Li5Mn7O12 (C2)

The starting structure is Materials Project mp-754393.

Method
VASP relaxed the atoms and the lattice in PBE+U, with PBE PAW potentials (Li_sv, O, Mn_pv), a 520 eV cutoff, Gaussian smearing of 0.05 eV, U = 3.9 eV on Mn d and 5×5×2 k-points along the computed cell's own vectors. r2SCAN was run once at that geometry, with no U, from the same starting spins. The spins are collinear and spin–orbit coupling is left out, so no moment has an orbital part. An atom's moment is the part within a sphere round it, so the atoms' moments needn't add up to the cell's. In a test, such moments on V to Ni lay typically 0.2 to 0.4 μB from measured ordered moments. In a test, a search of spin orders like the one below ended with antiparallel spins for three in four known antiferromagnets, and with parallel ones for seven in eight ferromagnets.

Computing times, on virtual CPUs of a shared server
Method | k-points | Work | Runs | Total CPU time
PBE+U (VASP) | 5×5×2 | 1 cell of 24 atoms, relaxed | 4 | 85 min
r2SCAN (VASP) | 5×5×2 | 1 cell of 24 atoms, fixed geometry | 1 | 55 min
A total includes any relaxation, mostly from another method's geometry, and further runs for band edges, spin states, other properties or references, whose cells and meshes can differ.

The PBE+U formation energy is against the pure elements, each relaxed by the same method but with no U on Mn. It includes the fitted corrections of Wang et al. (2021) that the Materials Project uses: −0.687 eV for each O and −1.668 eV for each Mn. In a test on known compounds, such values lay typically 0.05 eV per atom from measured enthalpies, and over 0.18 in one case of ten. It doesn't show whether the crystal is stable against other compounds.

Results
Net spin moment of the 24-atom cell: PBE+U gives 30.00 μB, r2SCAN gives 30.00 μB
Formation energy: PBE+U gives −2.118 eV/atom
Volume: PBE+U gives 9.84 Å³ per atom

In PBE+U the state given has parallel spins, and a gap at the computed k-points. Its spins started with sizes of 5 μB on Mn. The crystal was first relaxed from a start with parallel spins, and two other patterns of signs were then tried at that geometry. The first state is the one given. The nearest other had antiparallel spins that don't cancel, with a net moment of 4.00 μB for this cell, and lay 19 meV per atom of Mn above it. An order that wasn't tried may lie lower. The relaxation kept the symmetry of the atoms and their starting spins. Any distortions of under 0.02 Å were then averaged out.

Structure
The crystal is monoclinic (C2). Its 24-atom cell in extended XYZ format, in Å:
24
Lattice="2.654 -4.5279 0.0148 2.654 4.5279 0.0148 -1.735 0 9.8176" pbc="T T T"
Li 0.025 0.797 7.353
Li 0.907 -0.734 2.362
Li 3.548 0.797 2.495
Li 2.666 -0.734 7.485
Li 2.654 -3.805 0.015
O 1.863 3.502 1.214
O 1.71 3.502 8.634
O 1.09 2.189 6.155
O 2.483 2.189 3.692
O 1.906 0.721 1.102
O 1.667 0.721 8.745
O 0.927 -0.619 6.054
O 2.646 -0.619 3.793
O 1.963 -2.179 1.256
O 1.61 -2.179 8.591
O 3.569 0.872 6.279
O 0.003 0.872 3.568
Mn 1.786 3.879 4.924
Mn 0.896 2.232 2.42
Mn 2.654 2.172 0.015
Mn 2.677 2.232 7.427
Mn 1.786 0.765 4.924
Mn 2.654 -0.766 0.015
Mn 1.786 -2.221 4.924

Spin moments in μB, in the same order of atoms:
PBE+U: 0.00 0.00 0.00 0.00 0.00 0.00 0.00 −0.01 −0.01 −0.01 −0.01 0.04 0.04 −0.03 −0.03 0.06 0.06 4.51 4.03 3.85 4.03 3.96 3.97 4.55
r2SCAN: 0.00 0.00 0.00 0.00 0.00 0.07 0.07 0.06 0.06 0.04 0.04 0.10 0.10 0.04 0.04 0.12 0.12 4.37 3.90 3.70 3.90 3.85 3.86 4.44